Relaxed structures: Ni2Cu2Al3

Biaxial strain was applied to Ni2Cu2Al3 in the (001) plane. Positive strain is tensile. The atoms and the rest of the lattice relaxed, so that the only stress is the imposed one.

Ni2Cu2Al3 (I4mm), relaxed in r2SCAN+rVV10:
{"group": "I4mm", "cell": {"a": 2.913, "c": 19.756}, "sites": [["Al", "2a", 0, 0, 0.1393], ["Al", "2a", 0, 0, 0.293], ["Al", "2a", 0, 0, 0.9984], ["Cu", "2a", 0, 0, 0.4277], ["Cu", "2a", 0, 0, 0.7156], ["Ni", "2a", 0, 0, 0.5697], ["Ni", "2a", 0, 0, 0.8565]]}

Ni2Cu2Al3 (I4mm), -2.4% biaxial strain in the (001) plane, relaxed in r2SCAN:
{"group": "I4mm", "cell": {"a": 2.85, "c": 20.546}, "sites": [["Al", "2a", 0, 0, 0.139], ["Al", "2a", 0, 0, 0.2928], ["Al", "2a", 0, 0, 0.9992], ["Cu", "2a", 0, 0, 0.4276], ["Cu", "2a", 0, 0, 0.7158], ["Ni", "2a", 0, 0, 0.5694], ["Ni", "2a", 0, 0, 0.8563]]}

Ni2Cu2Al3 (I4mm), -2.4% biaxial strain in the (001) plane, relaxed in PBEsol:
{"group": "I4mm", "cell": {"a": 2.857, "c": 20.414}, "sites": [["Al", "2a", 0, 0, 0.139], ["Al", "2a", 0, 0, 0.293], ["Al", "2a", 0, 0, 0.9989], ["Cu", "2a", 0, 0, 0.4276], ["Cu", "2a", 0, 0, 0.7159], ["Ni", "2a", 0, 0, 0.5692], ["Ni", "2a", 0, 0, 0.8565]]}

Ni2Cu2Al3 (I4mm), -2.4% biaxial strain in the (001) plane, relaxed in r2SCAN+rVV10:
{"group": "I4mm", "cell": {"a": 2.843, "c": 20.492}, "sites": [["Al", "2a", 0, 0, 0.139], ["Al", "2a", 0, 0, 0.2927], ["Al", "2a", 0, 0, 0.9991], ["Cu", "2a", 0, 0, 0.4276], ["Cu", "2a", 0, 0, 0.7158], ["Ni", "2a", 0, 0, 0.5693], ["Ni", "2a", 0, 0, 0.8564]]}

Ni2Cu2Al3 (I4mm), -2.4% biaxial strain in the (001) plane, relaxed in HSE06:
{"group": "I4mm", "cell": {"a": 2.841, "c": 20.885}, "sites": [["Al", "2a", 0, 0, 0.0003], ["Al", "2a", 0, 0, 0.138], ["Al", "2a", 0, 0, 0.2939], ["Cu", "2a", 0, 0, 0.4279], ["Cu", "2a", 0, 0, 0.7159], ["Ni", "2a", 0, 0, 0.569], ["Ni", "2a", 0, 0, 0.855]]}

Ni2Cu2Al3 (I4mm), -1.2% biaxial strain in the (001) plane, relaxed in r2SCAN:
{"group": "I4mm", "cell": {"a": 2.885, "c": 20.179}, "sites": [["Al", "2a", 0, 0, 0.139], ["Al", "2a", 0, 0, 0.2929], ["Al", "2a", 0, 0, 0.9988], ["Cu", "2a", 0, 0, 0.4277], ["Cu", "2a", 0, 0, 0.7158], ["Ni", "2a", 0, 0, 0.5694], ["Ni", "2a", 0, 0, 0.8563]]}

Ni2Cu2Al3 (I4mm), -1.2% biaxial strain in the (001) plane, relaxed in PBEsol:
{"group": "I4mm", "cell": {"a": 2.892, "c": 20.03}, "sites": [["Al", "2a", 0, 0, 0.1391], ["Al", "2a", 0, 0, 0.2932], ["Al", "2a", 0, 0, 0.9984], ["Cu", "2a", 0, 0, 0.4276], ["Cu", "2a", 0, 0, 0.7158], ["Ni", "2a", 0, 0, 0.5693], ["Ni", "2a", 0, 0, 0.8565]]}

Ni2Cu2Al3 (I4mm), -1.2% biaxial strain in the (001) plane, relaxed in r2SCAN+rVV10:
{"group": "I4mm", "cell": {"a": 2.878, "c": 20.126}, "sites": [["Al", "2a", 0, 0, 0.1391], ["Al", "2a", 0, 0, 0.2929], ["Al", "2a", 0, 0, 0.9987], ["Cu", "2a", 0, 0, 0.4276], ["Cu", "2a", 0, 0, 0.7158], ["Ni", "2a", 0, 0, 0.5694], ["Ni", "2a", 0, 0, 0.8565]]}

Ni2Cu2Al3 (I4mm), -1.2% biaxial strain in the (001) plane, relaxed in HSE06:
{"group": "I4mm", "cell": {"a": 2.876, "c": 20.561}, "sites": [["Al", "2a", 0, 0, 0.138], ["Al", "2a", 0, 0, 0.2943], ["Al", "2a", 0, 0, 0.9997], ["Cu", "2a", 0, 0, 0.4279], ["Cu", "2a", 0, 0, 0.716], ["Ni", "2a", 0, 0, 0.569], ["Ni", "2a", 0, 0, 0.8551]]}

Ni2Cu2Al3 (I4mm), +1.2% biaxial strain in the (001) plane, relaxed in r2SCAN:
{"group": "I4mm", "cell": {"a": 2.955, "c": 19.473}, "sites": [["Al", "2a", 0, 0, 0.1393], ["Al", "2a", 0, 0, 0.2932], ["Al", "2a", 0, 0, 0.998], ["Cu", "2a", 0, 0, 0.4278], ["Cu", "2a", 0, 0, 0.7154], ["Ni", "2a", 0, 0, 0.57], ["Ni", "2a", 0, 0, 0.8564]]}

Ni2Cu2Al3 (I4mm), +1.2% biaxial strain in the (001) plane, relaxed in PBEsol:
{"group": "I4mm", "cell": {"a": 2.962, "c": 19.335}, "sites": [["Al", "2a", 0, 0, 0.1393], ["Al", "2a", 0, 0, 0.2934], ["Al", "2a", 0, 0, 0.9975], ["Cu", "2a", 0, 0, 0.4277], ["Cu", "2a", 0, 0, 0.7154], ["Ni", "2a", 0, 0, 0.57], ["Ni", "2a", 0, 0, 0.8566]]}

Ni2Cu2Al3 (I4mm), +1.2% biaxial strain in the (001) plane, relaxed in r2SCAN+rVV10:
{"group": "I4mm", "cell": {"a": 2.948, "c": 19.423}, "sites": [["Al", "2a", 0, 0, 0.1394], ["Al", "2a", 0, 0, 0.2931], ["Al", "2a", 0, 0, 0.9979], ["Cu", "2a", 0, 0, 0.4277], ["Cu", "2a", 0, 0, 0.7154], ["Ni", "2a", 0, 0, 0.57], ["Ni", "2a", 0, 0, 0.8565]]}

Ni2Cu2Al3 (I4mm), +1.2% biaxial strain in the (001) plane, relaxed in HSE06:
{"group": "I4mm", "cell": {"a": 2.946, "c": 19.869}, "sites": [["Al", "2a", 0, 0, 0.1383], ["Al", "2a", 0, 0, 0.2947], ["Al", "2a", 0, 0, 0.9985], ["Cu", "2a", 0, 0, 0.4277], ["Cu", "2a", 0, 0, 0.7157], ["Ni", "2a", 0, 0, 0.5697], ["Ni", "2a", 0, 0, 0.8553]]}

Ni2Cu2Al3 (I4mm), +2.4% biaxial strain in the (001) plane, relaxed in r2SCAN:
{"group": "I4mm", "cell": {"a": 2.99, "c": 19.201}, "sites": [["Al", "2a", 0, 0, 0.1393], ["Al", "2a", 0, 0, 0.2934], ["Al", "2a", 0, 0, 0.9975], ["Cu", "2a", 0, 0, 0.4279], ["Cu", "2a", 0, 0, 0.7152], ["Ni", "2a", 0, 0, 0.5702], ["Ni", "2a", 0, 0, 0.8564]]}

Ni2Cu2Al3 (I4mm), +2.4% biaxial strain in the (001) plane, relaxed in PBEsol:
{"group": "I4mm", "cell": {"a": 2.997, "c": 19.066}, "sites": [["Al", "2a", 0, 0, 0.1394], ["Al", "2a", 0, 0, 0.2937], ["Al", "2a", 0, 0, 0.997], ["Cu", "2a", 0, 0, 0.4279], ["Cu", "2a", 0, 0, 0.7153], ["Ni", "2a", 0, 0, 0.5702], ["Ni", "2a", 0, 0, 0.8566]]}

Ni2Cu2Al3 (I4mm), +2.4% biaxial strain in the (001) plane, relaxed in r2SCAN+rVV10:
{"group": "I4mm", "cell": {"a": 2.983, "c": 19.153}, "sites": [["Al", "2a", 0, 0, 0.1394], ["Al", "2a", 0, 0, 0.2933], ["Al", "2a", 0, 0, 0.9974], ["Cu", "2a", 0, 0, 0.4278], ["Cu", "2a", 0, 0, 0.7153], ["Ni", "2a", 0, 0, 0.5702], ["Ni", "2a", 0, 0, 0.8565]]}

Ni2Cu2Al3 (I4mm), +2.4% biaxial strain in the (001) plane, relaxed in HSE06:
{"group": "I4mm", "cell": {"a": 2.981, "c": 19.521}, "sites": [["Al", "2a", 0, 0, 0.1384], ["Al", "2a", 0, 0, 0.2949], ["Al", "2a", 0, 0, 0.998], ["Cu", "2a", 0, 0, 0.4278], ["Cu", "2a", 0, 0, 0.7153], ["Ni", "2a", 0, 0, 0.5702], ["Ni", "2a", 0, 0, 0.8554]]}

Ni2Cu2Al3 (I4mm), +2.4% biaxial strain in the (001) plane, other dimensions held, relaxed in r2SCAN:
{"group": "I4mm", "cell": {"a": 2.99, "c": 19.808}, "sites": [["Al", "2a", 0, 0, 0.1389], ["Al", "2a", 0, 0, 0.2938], ["Al", "2a", 0, 0, 0.9981], ["Cu", "2a", 0, 0, 0.4276], ["Cu", "2a", 0, 0, 0.7155], ["Ni", "2a", 0, 0, 0.5699], ["Ni", "2a", 0, 0, 0.8563]]}

Ni2Cu2Al3 (I4mm), +2.4% biaxial strain in the (001) plane, other dimensions held, relaxed in PBEsol:
{"group": "I4mm", "cell": {"a": 2.997, "c": 19.653}, "sites": [["Al", "2a", 0, 0, 0.139], ["Al", "2a", 0, 0, 0.294], ["Al", "2a", 0, 0, 0.9975], ["Cu", "2a", 0, 0, 0.4276], ["Cu", "2a", 0, 0, 0.7155], ["Ni", "2a", 0, 0, 0.5698], ["Ni", "2a", 0, 0, 0.8565]]}

Ni2Cu2Al3 (I4mm), +2.4% biaxial strain in the (001) plane, other dimensions held, relaxed in r2SCAN+rVV10:
{"group": "I4mm", "cell": {"a": 2.983, "c": 19.756}, "sites": [["Al", "2a", 0, 0, 0.139], ["Al", "2a", 0, 0, 0.2937], ["Al", "2a", 0, 0, 0.998], ["Cu", "2a", 0, 0, 0.4276], ["Cu", "2a", 0, 0, 0.7155], ["Ni", "2a", 0, 0, 0.5698], ["Ni", "2a", 0, 0, 0.8565]]}

Ni2Cu2Al3 (I4mm), +2.4% biaxial strain in the (001) plane, other dimensions held, relaxed in HSE06:
{"group": "I4mm", "cell": {"a": 2.981, "c": 20.221}, "sites": [["Al", "2a", 0, 0, 0.1378], ["Al", "2a", 0, 0, 0.2955], ["Al", "2a", 0, 0, 0.9988], ["Cu", "2a", 0, 0, 0.4276], ["Cu", "2a", 0, 0, 0.7158], ["Ni", "2a", 0, 0, 0.5695], ["Ni", "2a", 0, 0, 0.855]]}
